Crystal record: TiWCoAg (Pm)

TiWCoAg was built from TiWNiCu (Pm; itself made from TiCu by substitution) by replacing Ni by Co, then replacing Cu by Ag.

Structure relaxed by PBEsol in a DFT program. Also run on that structure: the hybrid HSE06. Relaxed separately: r2SCAN.

Computing times, on virtual CPUs of a shared Intel Xeon server
Method | k-points | One run
PBEsol | 6×11×6 | 2.1 min on 1 CPU
r2SCAN | 6×11×6 | 2.9 min on 1 CPU
HSE06 | 6×10×6 | 3 min on 8 CPUs
One run is the wall time to compute the 8-atom cell from scratch, at fixed geometry with those k-points, plus any analysis of its bands, orbitals and charges, which differs between methods.

The properties listed below are for a state with no moment on Co. HSE06 tends to make a metal's bands too wide and its moments too large, so a GGA is often nearer to measurement. The density of states is a broadened average over interpolated bands, and can be 20% or more from the value at the Fermi level itself.

The crystal is monoclinic (Pm). Its primitive cell in POSCAR format:
TiWCoAg
1.0
6.4149 0 -0.0128
0 3.0958 0
-0.0164 0 5.8925
Ti Co Ag W
2 2 2 2
Direct
0.6193 0 0.763
0.3363 0.5 0.505
0.1546 0 0.7442
0.1599 0 0.256
0.9021 0.5 0.0038
0.8845 0.5 0.4973
0.3402 0.5 0.9999
0.6031 0 0.2307

At 0 K, PBEsol finds no imaginary vibration at the zone centre. In PBEsol it is unstable against its elements.

Property | Method and value
Formation energy (eV/atom) | PBEsol gives 0.121, r2SCAN gives 0.231
Volume per atom (Å³) | PBEsol gives 14.63, r2SCAN gives 14.93
Bulk modulus (GPa) | r2SCAN gives 170
Density of states within 0.4 eV of E_F (states/eV per atom) | PBEsol gives 0.77, HSE06 gives 0.43, r2SCAN gives 0.69
Shear modulus (GPa) | r2SCAN gives 60
Debye temperature from elasticity (K) | r2SCAN gives 316

It has no band gap in PBEsol, and the states at the Fermi level are mainly Co d, W d and Ti d. It has none in HSE06 either. The machine-learned potential SevenNet-0 has no result, as it relaxes the crystal to another structure. The force field EAM has no result, as it relaxes the crystal to another structure.